Tetragonal BaPtAl6 from first principles

BaPtAl6 was modelled from BaAuAl6 (P4/mmm) by replacing Au by Pt.

r2SCAN: meta-GGA DFT (our DFT code), gave the structure
PBEsol: plane-wave DFT (our DFT code), relaxed for itself
PET-OMAD-S: machine-learned potential, relaxed for itself

Computing times, on virtual CPUs of a shared AMD EPYC server
Method | k-points | One run
r2SCAN (our DFT code) | 8×8×4 | 30 s on 1 CPU
PBEsol (our DFT code) | 8×8×4 | 19 s on 1 CPU
rSCAN (GPAW) | 8×8×4 | not given
HSE06 (our DFT code) | 7×7×3 | 42 s on 2 CPUs
PET-OMAD-S | n/a | under 1 s on 1 CPU
One run is the wall time to compute the 8-atom cell from scratch, at fixed geometry with those k-points, plus any analysis of its bands, orbitals and charges, which differs between methods.

The resistivity is only the part that phonons cause in a perfect, ordered crystal, by the Boltzmann equation with harmonic phonons and no thermal expansion. In tests, half of 74 compounds measured 1.1 to 2 times r2SCAN's value, or 1.2 to 2.1 times PBEsol's, in part from their defects. A quarter measured more, carbides often several times as much, and a few about a third less than was computed. Spin-orbit coupling is left out, and can matter with Pt: in tests with Ta, W, Re, Ir and Pt, leaving it out put the resistivity 4 to 36% low. The mean over directions is the inverse of the mean conductivity, and is near a polycrystal's value.

The crystal is tetragonal (P4/mmm). Its primitive cell in fractional coordinates:
a, b, c = 4.411, 4.411, 8.514 Å; α, β, γ = 90°, 90°, 90°
Al 0.5 0.5 0.1563
Al 0.5 0.5 0.8437
Al 0 0.5 0.3396
Al 0 0.5 0.6604
Al 0.5 0 0.3396
Al 0.5 0 0.6604
Ba 0 0 0
Pt 0 0 0.5

Property | Method and value
Formation energy (eV/atom) | r2SCAN gives −0.539, PBEsol gives −0.489, PET-OMAD-S gives −0.449
Volume per atom (Å³) | r2SCAN gives 20.71, PBEsol gives 20.32, PET-OMAD-S gives 20.38
Resistivity from phonons at 300 K (mean over directions), in μΩ cm | r2SCAN gives 14.1, PBEsol gives 14.3
Bulk modulus (GPa) | PBEsol gives 80, PET-OMAD-S gives 71

It has no band gap in r2SCAN, and the states at the Fermi level are mainly Al p. It has none in HSE06 either.

At 0 K, r2SCAN finds no imaginary vibration in a supercell of 144 atoms.